RhAgPtAl5 (P3m1)

This crystal was modelled from IrAgCuAl5 (P3m1; itself made from IrAl3 by substitution) by replacing Ir by Rh, then replacing Cu by Pt.

The geometry is from r2SCAN (VASP, 500 eV cutoff) under symmetry constraints. Values from the machine-learned potential MACE-MPA-0 follow a separate relaxation.

Computing times, on virtual CPUs of a shared Intel Xeon server
Method | k-points | One run
r2SCAN (VASP) | 9×9×5 | not given
r2SCAN (GPAW) | 9×9×5 | 2.5 min on 4 CPUs
SCAN (VASP) | 9×9×5 | not given
MS-PBEl (VASP) | 9×9×5 | not given
HSE06 (VASP) | 8×8×4 | not given
MACE-MPA-0 | n/a | under 1 s on 1 CPU
PBEsol+DMFT (w2dynamics) | 10×10×6 | not given
One run is the wall time to compute the 8-atom cell from scratch, at fixed geometry with those k-points, plus any analysis of its bands, orbitals and charges, which differs between methods. HSE06 (VASP) takes its exact exchange from every second k-point along each axis. DMFT's k-points and times are for primitive cells, which can have fewer atoms, and one run covers its bands and all the iterations of its loop.

A machine-learned potential finds that this structure, once disturbed, distorts and gains at least 80 meV per atom. The density of states is a broadened average over interpolated bands, and can be 20% or more from the value at the Fermi level itself.

The crystal is trigonal (P3m1). Its primitive cell in JSON:
{"lattice_angstrom": [[4.251, 0.0, 0.0], [-2.1255, 3.6815, 0.0], [0.0, 0.0, 8.0461]], "species": ["Al", "Al", "Al", "Al", "Al", "Pt", "Ag", "Rh"], "fractional": [[0.0, 0.0, 0.1935], [0.0, 0.0, 0.7979], [0.3333, 0.6667, 0.6107], [0.6667, 0.3333, 0.035], [0.6667, 0.3333, 0.4188], [0.3333, 0.6667, 0.935], [0.3333, 0.6667, 0.2861], [0.6667, 0.3333, 0.723]]}

Method | Formation energy (eV/atom) | Volume per atom (Å³) | Density of states at E_F (states/eV per atom)
r2SCAN | −0.553 | 15.74 | 0.18
MACE-MPA-0 | −0.497 | 16.17 | n/a

It has no band gap in r2SCAN. It has none in HSE06 either. Dynamical mean-field theory (PBEsol+DMFT in w2dynamics; U = 4.5 eV and J = 0.67 eV on Rh d) describes the paramagnet at 600 K. Such results depend on U and J. The paramagnet is a Fermi liquid. It has a mass enhancement of 1.0 and no large unscreened d moment.

At 0 K, MACE-MPA-0 finds it unstable against strain.